Monoclinic Pt4SSeTe6 from first principles

This crystal was derived from Mo4SSeTe6 (Pm; itself made from MoTe2 by substitution) by replacing Mo by Pt.

Structure relaxed by rev-vdW-DF2 in the program VASP. Also run on that structure: r2SCAN+rVV10 (VASP).

Computing times, on virtual CPUs of a shared server
Method | k-points | One run
rev-vdW-DF2 (VASP) | 5×9×2 | 2.5 min on 4 CPUs
r2SCAN+rVV10 (VASP) | 5×9×2 | 8.3 min on 2 CPUs
HSEsol (VASP) | 3×5×1 | 6 min on 4 CPUs
One run is the wall time to compute the 12-atom cell from scratch, at fixed geometry with those k-points, plus any analysis of its bands, orbitals and charges, which differs between methods.

An atom moved by 1.2 Å as the cell relaxed, so its bonds may not be those that it was built with. The cell's proportions changed by 24% as it relaxed. A machine-learned potential finds that this structure, once disturbed, distorts and gains at least 14 meV per atom. The density of states is a broadened average over interpolated bands, and can be 20% or more from the value at the Fermi level itself. The formation energy's elemental references include the S8 molecule.

The crystal is monoclinic (Pm). Its primitive cell in POSCAR format:
Pt4SSeTe6
1.0
0 0.0392 5.7333
-3.9329 0 0
0 -12.7677 -0.0844
S Se Pt Te
1 1 4 6
Direct
0.7242 0 0.2045
0.752 0.5 0.6993
0.2732 0 0.1686
0.2525 0.5 0.6676
0.7359 0.5 0.3248
0.7548 0 0.8306
0.2479 0 0.5295
0.2634 0.5 0.0313
0.2346 0.5 0.3048
0.2555 0 0.8058
0.745 0 0.4633
0.7609 0.5 0.9698

Method | Formation energy (eV/atom) | Volume per atom (Å³) | Density of states within 0.4 eV of E_F (states/eV per atom)
rev-vdW-DF2 | −0.258 | 23.99 | 0.39
r2SCAN+rVV10 | n/a | n/a | 0.35

It has no band gap in rev-vdW-DF2, and the states at the Fermi level are mainly Pt d and Te p.